Relaxed structures: ErPdAsP

Films of ErPdAsP with (100) faces were cut to different thicknesses. Each has the bulk's composition, and bare surfaces. Indices refer to the conventional cell of the ordered crystal (P4/nmm). The in-plane lattice was held at the bulk's, and all atoms relaxed.

The (100) surface of ErPdAsP (P4/nmm), 3.9 Å film, spin-polarized, relaxed in PBEsol:
8
Lattice="3.8892 0 0 0 9.4646 0 0 0 14.9446" pbc="T T F"
P 0 5.105 6.151
Pd 1.945 3.938 6.38
As 1.945 0.44 6.747
Er 1.945 7.014 6.791
Er 0 2.451 8.154
As 0 9.024 8.198
Pd 0 5.527 8.565
P 1.945 4.36 8.794

The (100) surface of ErPdAsP (P4/nmm), 5.8 Å film, spin-polarized, relaxed in PBEsol:
12
Lattice="3.8892 0 0 0 9.4646 0 0 0 16.8892" pbc="T T F"
P 0 5.961 6.384
As 1.945 0.136 6.526
Er 0 2.242 6.548
Pd 1.945 4.784 6.548
As 0 0.066 8.445
P 1.945 3.214 8.445
Pd 0 4.777 8.445
Er 1.945 7.304 8.445
Er 0 2.242 10.342
Pd 1.945 4.784 10.342
As 1.945 0.136 10.363
P 0 5.961 10.506
